Relaxed structures: NbW3Mo2

Films of NbW3Mo2 with (110) faces were cut to different thicknesses. Each has the bulk's composition, and bare surfaces. Indices refer to the conventional cell of the ordered crystal (Imma). The in-plane lattice was held at the bulk's, and all atoms relaxed.

NbW3Mo2 (Imma), relaxed in PBEsol:
{"group": "Imma", "cell": {"a": 4.466, "b": 9.497, "c": 8.959}, "sites": [["Mo", "8h", 0, 0.0811, 0.3768], ["Nb", "4e", 0, 0.25, 0.1247], ["W", "4e", 0, 0.25, 0.6255], ["W", "8h", 0, 0.0825, 0.8731]]}

The (110) surface of NbW3Mo2 (Imma), 4.0 Å film, relaxed in r2SCAN:
12
Lattice="6.94 -0.0011 0 -1.0897 6.854 0 0 0 16.3861" pbc="T T F"
Mo 0.402 1.07 6.964
W 3.42 4.565 6.95
Nb 3.165 1.681 7.056
W -0.809 5.193 7.104
Mo 1.476 6.108 8.036
W 5.518 2.73 8.053
Mo 1.466 3.227 8.35
W 4.364 6.604 8.334
Nb 0.867 0.801 9.33
W 3.751 4.142 9.282
Mo 3.63 1.412 9.422
W -0.477 4.771 9.436

The (110) surface of NbW3Mo2 (Imma), 4.0 Å film, relaxed in PBEsol:
12
Lattice="6.8994 -0.0002 0 -1.0825 6.8139 0 0 0 16.3861" pbc="T T F"
Mo 0.39 1.058 6.96
W 3.45 4.504 6.953
Nb 3.147 1.646 7.072
W -0.769 5.156 7.08
Mo 1.462 6.059 8.043
W 5.494 2.727 8.075
Mo 1.465 3.222 8.343
W 4.332 6.554 8.311
Nb 0.862 0.821 9.314
W 3.696 4.125 9.307
Mo 3.619 1.41 9.426
W -0.524 4.778 9.433

The (110) surface of NbW3Mo2 (Imma), 6.1 Å film, relaxed in r2SCAN:
18
Lattice="6.94 -0.0011 0 -1.0897 6.854 0 0 0 18.4067" pbc="T T F"
Mo 0.493 0.929 6.689
W 3.574 4.466 6.724
Nb 3.144 1.76 7.205
W 6.049 5.209 7.325
W 5.696 2.554 7.92
Mo 1.681 5.96 7.915
Mo 1.3 3.355 8.483
W 4.216 6.749 8.487
Nb 0.936 0.712 9.203
W 3.835 4.107 9.203
Mo 3.49 1.486 9.923
W -0.556 4.899 9.92
Mo 6.003 2.271 10.492
W 2.009 5.701 10.487
W 4.576 6.466 11.082
Nb 1.625 3.056 11.202
Mo 1.221 0.308 11.718
W 4.23 3.906 11.683

The (110) surface of NbW3Mo2 (Imma), 6.1 Å film, relaxed in PBEsol:
18
Lattice="6.8994 -0.0002 0 -1.0825 6.8139 0 0 0 18.4067" pbc="T T F"
Mo 0.506 0.924 6.711
W 3.549 4.435 6.734
Nb 3.122 1.748 7.222
W 6.019 5.179 7.333
W 5.661 2.542 7.915
Mo 1.671 5.926 7.918
Mo 1.293 3.332 8.486
W 4.188 6.715 8.482
Nb 0.929 0.705 9.203
W 3.813 4.084 9.203
Mo 3.466 1.477 9.921
W -0.546 4.867 9.925
Mo 5.969 2.258 10.489
W 2 5.667 10.491
W 4.549 6.434 11.074
Nb 1.614 3.035 11.184
Mo 1.211 0.322 11.695
W 4.201 3.878 11.673

The (110) surface of NbW3Mo2 (Imma), 8.1 Å film, relaxed in r2SCAN:
24
Lattice="6.94 -0.0011 0 -1.0897 6.854 0 0 0 20.4274" pbc="T T F"
Mo 0.5 0.912 6.712
W 3.603 4.456 6.758
Nb 3.142 1.757 7.184
W 6.035 5.214 7.319
W 5.702 2.547 7.895
Mo 1.69 5.957 7.883
Mo 1.272 3.377 8.443
W 4.175 6.785 8.467
Nb 0.932 0.696 9.187
W 3.855 4.108 9.199
Mo 3.499 1.477 9.854
W -0.547 4.894 9.881
W 2.036 5.683 10.547
Mo 6.02 2.244 10.574
Nb 1.646 3.026 11.241
W 4.574 6.467 11.228
Mo 1.307 0.345 11.985
W 4.254 3.79 11.961
W 3.816 1.175 12.533
Mo -0.202 4.619 12.545
W 2.394 5.361 13.108
Nb 6.376 1.965 13.244
Mo 2.078 2.811 13.715
W 4.825 6.119 13.669

The (110) surface of NbW3Mo2 (Imma), 8.1 Å film, relaxed in PBEsol:
24
Lattice="6.8994 -0.0002 0 -1.0825 6.8139 0 0 0 20.4274" pbc="T T F"
Mo 0.513 0.913 6.741
W 3.573 4.419 6.777
Nb 3.119 1.747 7.21
W 6.005 5.186 7.332
W 5.669 2.533 7.903
Mo 1.68 5.923 7.895
Mo 1.266 3.353 8.453
W 4.154 6.745 8.472
Nb 0.927 0.691 9.204
W 3.833 4.083 9.213
Mo 3.475 1.469 9.857
W -0.541 4.865 9.883
W 2.022 5.65 10.545
Mo 5.988 2.232 10.57
Nb 1.636 3.01 11.223
W 4.547 6.432 11.215
Mo 1.298 0.348 11.974
W 4.226 3.769 11.956
W 3.794 1.168 12.525
Mo -0.199 4.592 12.532
W 2.376 5.329 13.095
Nb 6.344 1.954 13.217
Mo 2.051 2.789 13.687
W 4.807 6.095 13.651
